Relaxed structures: Ta2C

In Ta2C, one C atom in 9 was replaced by Si, S or Ge. All runs used one cell of 27 atoms, in which the atoms and the lattice relaxed.

Ta2C (P-3m1), relaxed in SG4 (VASP):
{"group": "P-3m1", "cell": {"a": 3.096, "c": 4.926}, "sites": [["C", "1a", 0, 0, 0], ["Ta", "2d", "1/3", "2/3", 0.2532]]}

Si substituting for C in Ta2C (P-3m1), 1 in 9, relaxed in r2SCAN (our DFT code):
{"group": "R-3m", "cell": {"a": 9.445, "c": 14.932}, "sites": [["C", "6c", 0, 0, 0.3343], ["C", "18f", 0, 0.3353, 0], ["Si", "3a", 0, 0, 0], ["Ta", "18h", 0.096, 0.548, 0.5778], ["Ta", "18h", 0.111, 0.2219, 0.2505], ["Ta", "18h", 0.1111, 0.2222, 0.5822]]}

Si substituting for C in Ta2C (P-3m1), 1 in 9, relaxed in PBEsol (our DFT code):
{"group": "R-3m", "cell": {"a": 9.398, "c": 14.864}, "sites": [["C", "6c", 0, 0, 0.3343], ["C", "18f", 0, 0.335, 0], ["Si", "3a", 0, 0, 0], ["Ta", "18h", 0.0954, 0.5477, 0.5778], ["Ta", "18h", 0.1109, 0.5555, 0.249], ["Ta", "18h", 0.1109, 0.2219, 0.2506]]}

Si substituting for C in Ta2C (P-3m1), 1 in 9, relaxed in SG4 (VASP):
{"group": "R-3m", "cell": {"a": 9.401, "c": 14.883}, "sites": [["C", "6c", 0, 0, 0.3343], ["C", "18f", 0, 0.335, 0], ["Si", "3a", 0, 0, 0], ["Ta", "18h", 0.0954, 0.5477, 0.5778], ["Ta", "18h", 0.111, 0.2219, 0.2506], ["Ta", "18h", 0.111, 0.5555, 0.2491]]}

Si substituting for C in Ta2C (P-3m1), 1 in 9, relaxed in HSE06 (our DFT code):
{"group": "R-3m", "cell": {"a": 9.421, "c": 14.938}, "sites": [["C", "6c", 0, 0, 0.3343], ["C", "18f", 0, 0.3351, 0], ["Si", "3a", 0, 0, 0], ["Ta", "18h", 0.0958, 0.5479, 0.5782], ["Ta", "18h", 0.111, 0.222, 0.2508], ["Ta", "18h", 0.111, 0.2221, 0.5826]]}

S substituting for C in Ta2C (P-3m1), 1 in 9, relaxed in r2SCAN (our DFT code):
{"group": "R-3m", "cell": {"a": 9.431, "c": 14.874}, "sites": [["C", "6c", 0, 0, 0.3336], ["C", "18f", 0, 0.3347, 0], ["S", "3a", 0, 0, 0], ["Ta", "18h", 0.0972, 0.5486, 0.579], ["Ta", "18h", 0.1107, 0.2213, 0.5826], ["Ta", "18h", 0.111, 0.5555, 0.9169]]}

S substituting for C in Ta2C (P-3m1), 1 in 9, relaxed in PBEsol (our DFT code):
{"group": "R-3m", "cell": {"a": 9.386, "c": 14.803}, "sites": [["C", "6c", 0, 0, 0.3335], ["C", "18f", 0, 0.3348, 0], ["S", "3a", 0, 0, 0], ["Ta", "18h", 0.097, 0.5485, 0.5793], ["Ta", "18h", 0.1107, 0.2213, 0.5827], ["Ta", "18h", 0.1109, 0.5555, 0.917]]}

S substituting for C in Ta2C (P-3m1), 1 in 9, relaxed in SG4 (VASP):
{"group": "R-3m", "cell": {"a": 9.388, "c": 14.82}, "sites": [["C", "6c", 0, 0, 0.3335], ["C", "18f", 0, 0.3347, 0], ["S", "3a", 0, 0, 0], ["Ta", "18h", 0.097, 0.5485, 0.5794], ["Ta", "18h", 0.1107, 0.2214, 0.5828], ["Ta", "18h", 0.1109, 0.5555, 0.917]]}

S substituting for C in Ta2C (P-3m1), 1 in 9, relaxed in HSE06 (our DFT code):
{"group": "R-3m", "cell": {"a": 9.405, "c": 14.873}, "sites": [["C", "6c", 0, 0, 0.3336], ["C", "18f", 0, 0.3347, 0], ["S", "3a", 0, 0, 0], ["Ta", "18h", 0.0971, 0.5486, 0.5796], ["Ta", "18h", 0.1107, 0.2213, 0.5829], ["Ta", "18h", 0.1107, 0.5554, 0.9172]]}

Ge substituting for C in Ta2C (P-3m1), 1 in 9, relaxed in r2SCAN (our DFT code):
{"group": "R-3m", "cell": {"a": 9.463, "c": 14.964}, "sites": [["C", "6c", 0, 0, 0.3344], ["C", "18f", 0, 0.3351, 0], ["Ge", "3a", 0, 0, 0], ["Ta", "18h", 0.0935, 0.5468, 0.5768], ["Ta", "18h", 0.1109, 0.2218, 0.2507], ["Ta", "18h", 0.111, 0.5555, 0.2491]]}

Ge substituting for C in Ta2C (P-3m1), 1 in 9, relaxed in PBEsol (our DFT code):
{"group": "R-3m", "cell": {"a": 9.415, "c": 14.895}, "sites": [["C", "6c", 0, 0, 0.3344], ["C", "18f", 0, 0.3349, 0], ["Ge", "3a", 0, 0, 0], ["Ta", "18h", 0.0929, 0.5464, 0.5768], ["Ta", "18h", 0.1108, 0.5554, 0.2492], ["Ta", "18h", 0.1109, 0.2217, 0.2508]]}

Ge substituting for C in Ta2C (P-3m1), 1 in 9, relaxed in SG4 (VASP):
{"group": "R-3m", "cell": {"a": 9.419, "c": 14.914}, "sites": [["C", "6c", 0, 0, 0.3344], ["C", "18f", 0, 0.3349, 0], ["Ge", "3a", 0, 0, 0], ["Ta", "18h", 0.0929, 0.5464, 0.5769], ["Ta", "18h", 0.1109, 0.5554, 0.2493], ["Ta", "18h", 0.1109, 0.2218, 0.2509]]}

Ge substituting for C in Ta2C (P-3m1), 1 in 9, relaxed in HSE06 (our DFT code):
{"group": "R-3m", "cell": {"a": 9.44, "c": 14.966}, "sites": [["C", "6c", 0, 0, 0.3344], ["C", "18f", 0, 0.335, 0], ["Ge", "3a", 0, 0, 0], ["Ta", "18h", 0.0934, 0.5467, 0.5772], ["Ta", "18h", 0.1109, 0.2218, 0.251], ["Ta", "18h", 0.1111, 0.2222, 0.5828]]}
